Relaxed structures: Sc3UCo6Ge2

The amount of Si in Sc3UCo6Ge2 was varied, by putting it in place of one Ge atom (site 1 of 2) in cells of 36 and 24 atoms. In each cell the atoms and the lattice relaxed.

Si substituting for Ge (site 1 of 2) in Sc3UCo6Ge2 (P3m1), 16.7% Si, relaxed in r2SCAN:
{"group": "R3", "cell": {"a": 8.731, "c": 22.64}, "sites": [["Co", "9b", 0.0002, 0.1712, 0.2512], ["Co", "9b", 0.001, 0.1706, 0.5855], ["Co", "9b", 0.001, 0.8292, 0.4137], ["Co", "9b", 0.1624, 0.6676, 0.7463], ["Co", "9b", 0.1638, 0.4965, 0.5829], ["Co", "9b", 0.1653, 0.6667, 0.4183], ["Ge", "3a", 0, 0, 0.1668], ["Ge", "3a", 0, 0, 0.3332], ["Ge", "3a", 0, 0, 0.5008], ["Ge", "3a", 0, 0, 0.6689], ["Ge", "3a", 0, 0, 0.9989], ["Sc", "9b", 0.0001, 0.3325, 0.6901], ["Sc", "9b", 0.0003, 0.6674, 0.8509], ["Sc", "9b", 0.0013, 0.3341, 0.4808], ["Si", "3a", 0, 0, 0.8349], ["U", "9b", 0.0004, 0.6668, 0.9792]]}

Si substituting for Ge (site 1 of 2) in Sc3UCo6Ge2 (P3m1), 16.7% Si, relaxed in PBEsol:
{"group": "R3", "cell": {"a": 8.668, "c": 22.567}, "sites": [["Co", "9b", 0.0001, 0.8311, 0.2483], ["Co", "9b", 0.0006, 0.1703, 0.0837], ["Co", "9b", 0.001, 0.8282, 0.92], ["Co", "9b", 0.1616, 0.6678, 0.2527], ["Co", "9b", 0.1623, 0.4954, 0.4155], ["Co", "9b", 0.1635, 0.496, 0.0813], ["Ge", "3a", 0, 0, 0.0006], ["Ge", "3a", 0, 0, 0.3309], ["Ge", "3a", 0, 0, 0.4997], ["Ge", "3a", 0, 0, 0.6665], ["Ge", "3a", 0, 0, 0.8336], ["Sc", "9b", 0.0004, 0.3326, 0.186], ["Sc", "9b", 0.0007, 0.6668, 0.8152], ["Sc", "9b", 0.001, 0.3342, 0.9763], ["Si", "3a", 0, 0, 0.1655], ["U", "9b", 0.0002, 0.6664, 0.3554]]}

Si substituting for Ge (site 1 of 2) in Sc3UCo6Ge2 (P3m1), 16.7% Si, relaxed in HSE06:
{"group": "R3", "cell": {"a": 8.794, "c": 22.201}, "sites": [["Co", "9b", 0, 0.8331, 0.2475], ["Co", "9b", 0.0014, 0.1709, 0.084], ["Co", "9b", 0.0015, 0.8296, 0.9236], ["Co", "9b", 0.1638, 0.6681, 0.2546], ["Co", "9b", 0.1639, 0.4951, 0.4156], ["Co", "9b", 0.1652, 0.497, 0.0801], ["Ge", "3a", 0, 0, 0.0032], ["Ge", "3a", 0, 0, 0.3303], ["Ge", "3a", 0, 0, 0.4985], ["Ge", "3a", 0, 0, 0.668], ["Ge", "3a", 0, 0, 0.8338], ["Sc", "9b", 0, 0.3352, 0.8506], ["Sc", "9b", 0.0008, 0.3324, 0.31], ["Sc", "9b", 0.0019, 0.6668, 0.4839], ["Si", "3a", 0, 0, 0.1642], ["U", "9b", 0.0001, 0.6652, 0.0176]]}
